Relaxed structures: Ge2SbInTe5

In Ge2SbInTe5, every Te atom was replaced by S or Se. Each began in the structure of Ge2SbInTe5, and the atoms and the lattice relaxed within its symmetry.

Ge2SbInS5 (P3m1), relaxed in rVV10:
{"group": "P3m1", "cell": {"a": 3.91, "c": 15.42}, "sites": [["Ge", "1b", "1/3", "2/3", 0.1049], ["Ge", "1c", "2/3", "1/3", 0.8985], ["In", "1a", 0, 0, 0.3232], ["S", "1a", 0, 0, 0.0047], ["S", "1b", "1/3", "2/3", 0.4041], ["S", "1b", "1/3", "2/3", 0.7998], ["S", "1c", "2/3", "1/3", 0.2085], ["S", "1c", "2/3", "1/3", 0.5814], ["Sb", "1a", 0, 0, 0.675]]}

Ge2SbInSe5 (P3m1), relaxed in rVV10:
{"group": "P3m1", "cell": {"a": 4.075, "c": 16.062}, "sites": [["Ge", "1b", "1/3", "2/3", 0.1042], ["Ge", "1c", "2/3", "1/3", 0.8977], ["In", "1a", 0, 0, 0.3232], ["Sb", "1a", 0, 0, 0.6748], ["Se", "1a", 0, 0, 0.0048], ["Se", "1b", "1/3", "2/3", 0.4091], ["Se", "1b", "1/3", "2/3", 0.7999], ["Se", "1c", "2/3", "1/3", 0.2087], ["Se", "1c", "2/3", "1/3", 0.5776]]}
